TaW8 (I4/mmm)

TaW8 was built from TiW8 (I4/mmm) by replacing Ti by Al, then replacing Al by Ta.

VASP relaxed the cell in r2SCAN, with PBE PAW potentials (Ta_pv, W_sv), a 450 eV cutoff, Gaussian smearing of 0.1 eV. A copy was also relaxed with the machine-learned potential MACE-MPA-0.

Computing times, on virtual CPUs of a shared Intel Xeon server
Method | k-points | One run
r2SCAN (VASP) | 10×10×10 | not given
r2SCAN (GPAW) | 10×10×10 | 10 min on 8 CPUs
OFR2 (VASP) | 10×10×10 | not given
MACE-MPA-0 | n/a | under 1 s on 1 CPU
One run is the wall time to compute the 9-atom cell from scratch, at fixed geometry with those k-points, plus any analysis of its bands, orbitals and charges, which differs between methods.

The density of states is a broadened average over interpolated bands, and can be 20% or more from the value at the Fermi level itself.

data_TaW8
_symmetry_space_group_name_H-M 'I4/mmm'
_symmetry_Int_Tables_number 139
_cell_length_a 9.559
_cell_length_b 9.559
_cell_length_c 3.185
_cell_angle_alpha 90
_cell_angle_beta 90
_cell_angle_gamma 90
loop_
_atom_site_label
_atom_site_fract_x
_atom_site_fract_y
_atom_site_fract_z
Ta1 0 0 0
W1 0.3314 0.3314 0
W2 0 0.3339 0

Property | Method and value
Formation energy (eV/atom) | r2SCAN gives −0.049, MACE-MPA-0 gives −0.050
Volume per atom (Å³) | r2SCAN gives 16.17, MACE-MPA-0 gives 16.25
Bulk modulus (GPa) | MACE-MPA-0 gives 360
Density of states at E_F (states/eV per atom) | r2SCAN gives 0.37

It has no band gap in r2SCAN, and the states at the Fermi level are mainly W d.

At 0 K, MACE-MPA-0 finds no imaginary vibration in a supercell of 18 atoms.